Sn2CTe6 (C222)

This crystal was built from Si2CO6 (C222; itself made from SiO2 by substitution) by replacing Si by Sn, then replacing O by Te.

Method
We optimised the atoms and lattice with plane-wave PBE in VASP, keeping the symmetry. For comparison we relaxed it with r2SCAN (our DFT code) and PBEsol+D3(BJ) (our DFT code).

Computing times, on virtual CPUs of a shared Intel Xeon (Granite Rapids) server
Method | k-points | One run
PBE (VASP) | 4×4×3 | not given
PBEsol+D3(BJ) (our DFT code) | 4×4×3 | 31 s on 1 CPU
r2SCAN (our DFT code) | 4×4×3 | 68 s on 1 CPU
HSE06 (our DFT code) | 2×2×2 | 6.7 min on 1 CPU
One run is the wall time to compute the 9-atom cell from scratch, at fixed geometry with those k-points, plus any analysis of its bands, orbitals and charges, which differs between methods.

The cell's proportions changed by 22% as it relaxed. A machine-learned potential finds that this structure, once disturbed, distorts and gains at least 129 meV per atom. The formation energy's elemental references include diamond-cubic C. A review of the runs doubts the band gap from HSE06 (our DFT code), as the step to a band edge, which was taken from another method's bands, may not hold here.

Structure
The crystal is orthorhombic (C222). Its primitive cell in fractional coordinates:
a, b, c = 8.048, 8.048, 7.802 Å; α, β, γ = 90°, 90°, 127.04°
C 0.5 0.5 0
Te 0.1381 0.8619 0.5
Te 0.3413 0.2052 0.8516
Te 0.7948 0.6587 0.1484
Te 0.8619 0.1381 0.5
Te 0.6587 0.7948 0.8516
Te 0.2052 0.3413 0.1484
Sn 0.5 0 0.6908
Sn 0 0.5 0.3092

Sn has 4 Te at 2.83 to 2.91 Å.

Properties
Property | Method and value
Formation energy (eV/atom) | PBE gives 0.426, r2SCAN gives 0.458, PBEsol+D3(BJ) gives 0.629
Volume per atom (Å³) | PBE gives 44.82, r2SCAN gives 43.79, PBEsol+D3(BJ) gives 39.76

It has no band gap in PBE. The machine-learned potential MACE-MPA-0+D3(BJ) has no result, as its cell changes shape by over a third as it relaxes.

Stability
In PBE it is unstable against its elements.